Tetragonal ZrAuRh from first principles

This crystal was built from ZrAuCu (I4mm) by replacing Cu by Rh.

How was it computed?
Our DFT code relaxed the cell in PBEsol, with our DFT code's soft PAW datasets, plane waves to 420 eV, Gaussian smearing of 0.1 eV. A copy was also relaxed with the machine-learned potential SevenNet-0.

Computing times, on virtual CPUs of a shared AMD EPYC server
Method | k-points | One run
PBEsol (our DFT code) | 11×11×11 | 32 s on 1 CPU
r2SCAN (our DFT code) | 11×11×11 | 27 s on 1 CPU
MS-B86bl (VASP) | 11×11×11 | not given
HSE06 (our DFT code) | 10×10×10 | 56 s on 4 CPUs
SevenNet-0 | n/a | under 1 s on 1 CPU
One run is the wall time to compute the 3-atom cell from scratch, at fixed geometry with those k-points, plus any analysis of its bands, orbitals and charges, which differs between methods.

The plasma energy is the unscreened one, from the bands' slopes on the Fermi surface, which was sampled on a fine grid of its own, and not on the k-mesh. It is not the plasmon's energy, which is shifted by transitions between bands. Among metals that have been measured, Drude fits to optical data mostly come within 10% of such values for simple and noble metals. They are up to about 40% lower for transition metals and their compounds, and lower still for strongly correlated ones. The mean over directions is a root mean square. Spin-orbit coupling can matter with Au: in tests on metals with 5d elements, it lowered the plasma energy by 5% typically and 17% at most. The product ρλ of resistivity and mean free path follows from the Fermi surface alone, which was sampled on a fine grid of its own, and not on the k-mesh. It assumes one mean free path λ for all electrons, and gives neither ρ nor λ by itself. The smaller it is, the less resistivity a thin film's or wire's surfaces add. As a guide to real films it is rough: among metals that have been measured, fits to resistivity against thickness match it for some, and are larger for most, at times tenfold. The mean over directions is a harmonic one, and can be far from the value in any one direction: here the values in the basal plane and along c differ by a factor of up to 1.7. Spin-orbit coupling can matter with Au: in tests on W and Pt, it raised ρλ by 10 to 25%.

Where are the atoms?
The crystal is tetragonal (I4mm). Its primitive cell in fractional coordinates:
a, b, c = 3.42, 3.42, 5.022 Å; α, β, γ = 109.91°, 109.91°, 90°
Rh 0.6537 0.6537 0.3075
Zr 0.0062 0.0062 0.0124
Au 0.3311 0.3311 0.6623

What does the calculation predict?
Property | PBEsol | SevenNet-0
Formation energy (eV/atom) | −0.676 | −0.670
Volume per atom (Å³) | 17.16 | 18.02
Drude plasma energy (mean over directions), in eV | 3.49 | n/a
Resistivity times mean free path, ρλ (mean over directions), in 10⁻¹⁶ Ω m² | 13.9 | n/a

It has no band gap in PBEsol, and the states at the Fermi level are mainly Zr d and Rh d. It has none in HSE06 either.

What is known of its stability?
At 0 K, PBEsol finds almost no stiffness against one strain.